NaLi3Sb2Nb2O12 (R3)

NaLi3Sb2Nb2O12 was modelled from Li2TaNbO6 (R3; itself made from LiNbO3 by substitution) by replacing Ta by Sb, then replacing 25% of the Li by Na in an ordered pattern. Its cell repeats the parent's along one axis only, so it is a superlattice, whose gap and energy can be far from those of a well-mixed alloy.

Structure relaxed by PBE in a DFT program. Also run on that structure: the hybrid PBE0. Relaxed separately: the machine-learned potential MACE-MPA-0.

Computing times, on virtual CPUs of a shared Intel Xeon (Granite Rapids) server
Method | k-points | One run
PBE | 4×4×4 | 71 s on 1 CPU
PBE0 | 2×2×2 | 1.7 min on 1 CPU
MACE-MPA-0 | n/a | under 1 s on 1 CPU
One run is the wall time to compute the 20-atom cell from scratch, at fixed geometry with those k-points, plus any analysis of its bands, orbitals and charges, which differs between methods.

Method | Band gap (eV) | Formation energy (eV/atom) | Volume per atom (Å³) | Bulk modulus (GPa)
PBE | 2.59 | −2.050 | 11.15 | 127
PBE0 | 4.82 | n/a | n/a | n/a
MACE-MPA-0 | n/a | −2.192 | 11.27 | 124

In PBE the gap is indirect; the valence edge is mainly O p; the conduction edge is mainly Nb d, O p and Sb s.

At 0 K, PBE finds no imaginary vibration at the zone centre.

{"space_group": "R3 (No. 146, hexagonal axes)", "abc_angstrom": [5.296, 5.296, 27.54], "angles": [90, 90, 120], "sites": [["Na", "3a", 0, 0, 0.3702], ["Li", "3a", 0, 0, 0.8684], ["Li", "3a", 0, 0, 0.1076], ["Li", "3a", 0, 0, 0.6129], ["O", "9b", 0.327, 0.2811, 0.2979], ["O", "9b", 0.6156, 0.0031, 0.1321], ["O", "9b", 0.0504, 0.3431, 0.2154], ["O", "9b", 0.3217, 0.0755, 0.0492], ["Nb", "3a", 0, 0, 0.5037], ["Nb", "3a", 0, 0, 0.0019], ["Sb", "3a", 0, 0, 0.253], ["Sb", "3a", 0, 0, 0.755]]}